Computed properties of CdHgZn2S4 (R3m)

The starting structure is that of ZnS (F-43m), with 1/4 of the Zn replaced by Cd and 1/4 of the Zn replaced by Hg in one ordered arrangement.

Structure relaxed by PBEsol in the program VASP. Relaxed separately: the machine-learned potential MACE-MPA-0.

Computing times, on virtual CPUs of a shared server
Method | k-points | One run
PBEsol (VASP) | 8×8×8 | 2.1 min on 2 CPUs
LAK (VASP) | 8×8×8 | 18 min on 4 CPUs
MACE-MPA-0 | n/a | under 1 s on 1 CPU
One run is the wall time to compute the 8-atom cell from scratch, at fixed geometry with those k-points, plus any analysis of its bands, orbitals and charges, which differs between methods.

The formation energy's elemental references include the S8 molecule.

The crystal is trigonal (R3m). Its primitive cell in extended XYZ format, in Å:
8
Lattice="-1.9745 3.4199 0 1.9745 3.4199 0 -1.9745 -1.14 -13.0702" pbc="T T T"
S -1.974 3.42 -2.309
S 0 2.28 -5.818
S -1.974 1.14 -8.816
S -1.974 3.42 -12.383
Zn 0 2.28 -13.068
Zn 0 4.56 -6.511
Cd 0 2.28 -3.306
Hg -1.974 3.42 -9.872

Zn has 4 S at 2.31 to 2.38 Å; Cd has 4 S at 2.49 to 2.51 Å; Hg has 4 S at 2.51 Å.

Formation energy (eV/atom): PBEsol gives −0.572, MACE-MPA-0 gives −0.570
Bulk modulus (GPa): MACE-MPA-0 gives 57

At 0 K, MACE-MPA-0 finds no imaginary vibration in a supercell of 32 atoms.